Computed properties of Pd5AuCu8 (Amm2)

Pd5AuCu8 was modelled from Au3Cu4 (I4/mmm) by replacing 83.3% of the Au by Pd in an ordered pattern.

We optimised the atoms and lattice with plane-wave r2SCAN in VASP, keeping the symmetry. For comparison we relaxed it with PBEsol (VASP).

Computing times, on virtual CPUs of a shared Intel Xeon server
Method | k-points | One run
r2SCAN (VASP) | 7×7×7 | 3.1 min on 16 CPUs
PBEsol (VASP) | 7×7×7 | 3.9 min on 4 CPUs
One run is the wall time to compute the 14-atom cell from scratch, at fixed geometry with those k-points, plus any analysis of its bands, orbitals and charges, which differs between methods.

The density of states is a broadened average over interpolated bands, and can be 20% or more from the value at the Fermi level itself.

The crystal is orthorhombic (Amm2). Its primitive cell in POSCAR format:
Pd5AuCu8
1.0
-2.8629 2.8629 0
-2.8651 -2.8651 0
-1.4326 -1.4326 11.2455
Cu Pd Au
8 5 1
Direct
0 0.8669 0.2662
0.5 0.3669 0.2662
0.5 0.6337 0.7327
0 0.1337 0.7325
0 0.5726 0.8548
0.5 0.0727 0.8547
0.5 0.9284 0.1433
0 0.4288 0.1425
0 0.0004 0.9992
0.5 0.5003 0.9993
0 0.7052 0.5895
0.5 0.2052 0.5895
0.5 0.7932 0.4135
0 0.292 0.4161

Property | r2SCAN | PBEsol
Formation energy (eV/atom) | −0.099 | −0.087
Volume per atom (Å³) | 13.18 | 12.92
Density of states within 0.4 eV of E_F (states/eV per atom) | 0.37 | 0.44

It has no band gap in r2SCAN, and the states at the Fermi level are mainly Pd d and Cu d. The machine-learned potential SevenNet-0 has no result, as it relaxes the crystal to another structure. The force field EAM has no result, as it relaxes the crystal to another structure.